Monoclinic InSb2S4F from first principles

The starting structure is a calculated one from the Open Quantum Materials Database.

Structure relaxed by r2SCAN+D3(BJ) in the program VASP. Also run on that structure: the hybrid HSE06+D3(BJ) (VASP). Relaxed separately: rev-vdW-DF2 (VASP).

Computing times, on virtual CPUs of a shared Intel Xeon server
Method | k-points | One run
r2SCAN+D3(BJ) (VASP) | 7×7×7 | not given
r2SCAN+D3(BJ) (GPAW) | 7×7×7 | 1.7 h on 8 CPUs
rev-vdW-DF2 (VASP) | 7×7×7 | not given
r2SCAN+D4 (VASP) | 7×7×7 | not given
PBE0 (VASP) | 4×4×4 | not given
HSE06+D3(BJ) (VASP) | 4×4×4 | not given
One run is the wall time to compute the 16-atom cell from scratch, at fixed geometry with those k-points, plus any analysis of its bands, orbitals and charges, which differs between methods.

Spin-orbit coupling is left out of the properties listed below, though the crystal holds Sb. The formation energy's elemental references include the S8 molecule.

The crystal is monoclinic (C2/m). Its primitive cell in POSCAR format:
InSb2S4F
1.0
0 -3.7697 0
-9.8796 1.8848 -0.1476
-4.8063 1.8848 -9.8026
F S In Sb
2 8 2 4
Direct
0.6274 0.7275 0.5274
0.3726 0.2725 0.4726
0.9647 0.1765 0.7529
0.0353 0.8235 0.2471
0.8156 0.4863 0.1448
0.1844 0.5137 0.8552
0.7085 0.0773 0.3396
0.2915 0.9227 0.6604
0.5926 0.1797 0.0055
0.4074 0.8203 0.9945
0.8364 0.1314 0.5414
0.1636 0.8686 0.4586
0.8016 0.7001 0.9031
0.1984 0.2999 0.0969
0.554 0.352 0.756
0.446 0.648 0.244

At 0 K, the machine-learned potential SevenNet-0+D3(BJ) finds no imaginary vibration in a supercell of 64 atoms.

Method | Band gap (eV) | Formation energy (eV/atom) | Volume per atom (Å³) | Harmonic-mean electron mass (m_e)
r2SCAN+D3(BJ) | 1.47 | −0.834 | 22.65 | 0.335
HSE06+D3(BJ) | 1.90 | n/a | n/a | n/a
rev-vdW-DF2 | 1.13 | −0.782 | 22.67 | 0.326

In r2SCAN+D3(BJ) the gap is indirect; the valence edge is mainly S p and Sb s. PBE0 typically makes a semiconductor's gap 0.5 eV too wide. The hybrid PBE0 in the program VASP disagrees on the band gap, giving 2.50 eV.